Relaxed structures: Al3BN4

In Al3BN4, one B atom in 8 was replaced by Si or Ge. All runs used one cell of 64 atoms, in which the atoms and the lattice relaxed.

Al3BN4 (Cmc21), relaxed in PBE:
{"group": "Cmc2_1", "cell": {"a": 6.03, "b": 10.416, "c": 4.763}, "sites": [["Al", "4a", 0, 0.0833, 0.5003], ["Al", "8b", 0.2429, 0.3364, 0.4966], ["B", "4a", 0, 0.4214, 0.9989], ["N", "4a", 0, 0.0846, 0.8906], ["N", "4a", 0, 0.4345, 0.3447], ["N", "8b", 0.2225, 0.3412, 0.8962]]}

Si substituting for B in Al3BN4 (Cmc21), 1 in 8, relaxed in PBE:
64
Lattice="-6.056 -0.001 -4.7839 6.056 -0.001 -4.7839 0 -10.4669 -4.786" pbc="T T T"
Al -1.548 -8.715 -11.993
Al 1.551 -8.718 -11.878
B 0.002 -6.036 -11.943
N -1.33 -6.882 -11.464
N 1.329 -6.868 -11.453
N -0.016 -9.582 -11.446
N -3.028 -9.791 -11.319
N 3.028 -9.813 -11.227
N 0 -4.555 -11.21
B 3.028 -9.655 -9.574
Al 0.039 -9.603 -9.584
Al -1.444 -6.896 -9.562
Al 1.472 -6.927 -9.555
B 0.004 -4.417 -9.557
Si -3.028 -9.639 -9.544
N 1.691 -8.805 -9.106
N 4.365 -8.805 -9.106
N -1.342 -3.584 -9.071
N 1.342 -3.593 -9.068
N 0.008 -0.889 -9.052
N -4.47 -8.751 -9.03
N -1.586 -8.751 -9.03
N -3.028 -6.126 -9.05
N 3.028 -6.117 -9.04
N 0.007 -5.904 -8.818
Al 1.548 -8.714 -7.209
Al -3.028 -6.12 -7.176
Al 3.028 -6.118 -7.173
B -0.002 -6.035 -7.159
Al -4.593 -3.527 -7.165
Al -1.463 -3.527 -7.165
Al 1.463 -3.525 -7.152
Al 4.593 -3.525 -7.152
B -3.028 -0.861 -7.213
Al 0.005 -0.885 -7.18
Al -1.551 -8.717 -7.094
B 3.028 -0.874 -7.114
N 0.016 -9.581 -6.662
N -1.329 -6.867 -6.669
N 1.33 -6.881 -6.68
N -3.028 -4.351 -6.659
N 3.028 -4.352 -6.654
N -4.365 -1.659 -6.689
N -1.691 -1.659 -6.689
N 1.686 -1.666 -6.665
N 4.37 -1.666 -6.665
N 0 -4.554 -6.426
Al -0.039 -9.602 -4.8
Al -1.472 -6.926 -4.771
Al 1.444 -6.895 -4.778
Al -3.028 -4.365 -4.79
B -0.004 -4.416 -4.773
Al 3.028 -4.358 -4.786
Al -4.525 -1.773 -4.786
Al -1.531 -1.773 -4.786
Al 1.553 -1.733 -4.764
Al 4.503 -1.733 -4.764
N -1.342 -3.592 -4.284
N 1.342 -3.583 -4.287
N -0.008 -0.888 -4.268
N 3.028 -0.7 -4.056
N -0.007 -5.903 -4.034
N -3.028 -0.796 -4.013
Al -0.005 -0.884 -2.396

Ge substituting for B in Al3BN4 (Cmc21), 1 in 8, relaxed in PBE:
64
Lattice="-6.0649 0.0001 -4.8025 6.0649 0.0001 -4.8025 0 -10.4882 -4.8022" pbc="T T T"
Al -1.543 -8.725 -12.065
B 0.005 -6.039 -11.985
Al 1.533 -8.723 -11.908
N -3.032 -9.811 -11.463
N -0.029 -9.605 -11.479
N -1.33 -6.89 -11.511
N 1.332 -6.868 -11.484
N 3.032 -9.828 -11.29
N 0 -4.556 -11.25
Ge -3.032 -9.661 -9.578
B 3.032 -9.666 -9.625
Al 0.055 -9.623 -9.621
Al -1.434 -6.891 -9.602
Al 1.474 -6.931 -9.588
B 0.006 -4.424 -9.584
N 1.701 -8.82 -9.16
N 4.364 -8.82 -9.16
N -3.032 -6.139 -9.084
N 3.032 -6.127 -9.068
N -1.347 -3.59 -9.1
N 1.34 -3.607 -9.098
N 0.012 -0.889 -9.08
N -4.571 -8.712 -9.026
N -1.494 -8.712 -9.026
N 0.008 -5.902 -8.848
Al 1.543 -8.725 -7.262
B -3.032 -0.861 -7.266
Al -3.032 -6.128 -7.205
Al 3.032 -6.13 -7.201
B -0.005 -6.039 -7.183
Al -4.597 -3.535 -7.192
Al -1.468 -3.535 -7.192
Al 1.467 -3.535 -7.177
Al 4.598 -3.535 -7.177
Al 0.006 -0.884 -7.206
Al -1.533 -8.724 -7.105
B 3.032 -0.909 -7.138
N 0.029 -9.605 -6.676
N -1.332 -6.868 -6.682
N 1.33 -6.891 -6.709
N -3.032 -4.359 -6.678
N 3.032 -4.363 -6.675
N -4.375 -1.665 -6.715
N -1.69 -1.665 -6.715
N 1.681 -1.678 -6.675
N 4.384 -1.678 -6.675
N 0 -4.556 -6.447
Al -0.055 -9.623 -4.818
Al -1.474 -6.931 -4.786
Al 1.434 -6.891 -4.8
Al -3.032 -4.377 -4.807
B -0.006 -4.424 -4.782
Al 3.032 -4.369 -4.805
Al -4.543 -1.797 -4.807
Al -1.522 -1.797 -4.807
Al 1.55 -1.74 -4.778
Al 4.515 -1.74 -4.778
N -1.34 -3.607 -4.295
N 1.347 -3.59 -4.297
N -0.012 -0.889 -4.278
N 3.032 -0.715 -4.087
N -0.008 -5.902 -4.045
N -3.032 -0.909 -3.993
Al -0.006 -0.884 -2.404

Ge substituting for B in Al3BN4 (Cmc21), 1 in 8, relaxed in r2SCAN:
64
Lattice="-6.0222 0 -4.7705 6.0222 0 -4.7705 0 -10.4181 -4.7706" pbc="T T T"
Al -1.537 -8.665 -11.98
B 0.006 -6 -11.907
Al 1.523 -8.665 -11.83
N -3.011 -9.748 -11.379
N -0.029 -9.538 -11.401
N -1.322 -6.847 -11.431
N 1.329 -6.827 -11.406
N 3.011 -9.758 -11.219
N 0.001 -4.515 -11.182
Al 0.052 -9.559 -9.557
B 3.011 -9.598 -9.562
Ge -3.011 -9.594 -9.516
Al 1.466 -6.885 -9.525
Al -1.428 -6.848 -9.538
B 0.006 -4.392 -9.523
N 1.68 -8.756 -9.095
N 4.342 -8.756 -9.095
N -4.531 -8.659 -8.968
N -1.491 -8.659 -8.968
N -3.011 -6.097 -9.021
N 3.011 -6.085 -9.006
N -1.347 -3.561 -9.038
N 1.339 -3.577 -9.034
N 0.011 -0.882 -9.019
N 0.008 -5.87 -8.796
Al 1.537 -8.665 -7.21
Al -3.011 -6.09 -7.157
Al 3.011 -6.096 -7.151
B -3.011 -0.862 -7.215
Al 0.005 -0.872 -7.159
Al -1.523 -8.665 -7.06
B -0.006 -6 -7.136
Al -4.56 -3.514 -7.146
Al -1.462 -3.514 -7.146
Al 1.461 -3.515 -7.13
Al 4.561 -3.515 -7.13
B 3.011 -0.902 -7.092
N 1.322 -6.846 -6.66
N -4.356 -1.662 -6.667
N -1.667 -1.662 -6.667
N 0.029 -9.538 -6.631
N -1.329 -6.827 -6.636
N -3.011 -4.334 -6.631
N 3.011 -4.339 -6.628
N 1.66 -1.672 -6.632
N 4.362 -1.672 -6.632
N -0.001 -4.515 -6.412
Al -0.052 -9.559 -4.786
Al -1.466 -6.885 -4.755
Al 1.428 -6.848 -4.768
B -0.006 -4.392 -4.753
Al -3.011 -4.35 -4.774
Al 3.011 -4.342 -4.774
Al -4.512 -1.782 -4.774
Al -1.51 -1.782 -4.774
Al 1.538 -1.727 -4.748
Al 4.484 -1.727 -4.748
N -1.339 -3.577 -4.264
N 1.347 -3.56 -4.267
N -0.011 -0.882 -4.248
N 3.011 -0.718 -4.063
N -0.008 -5.87 -4.026
N -3.011 -0.893 -3.979
Al -0.005 -0.872 -2.389
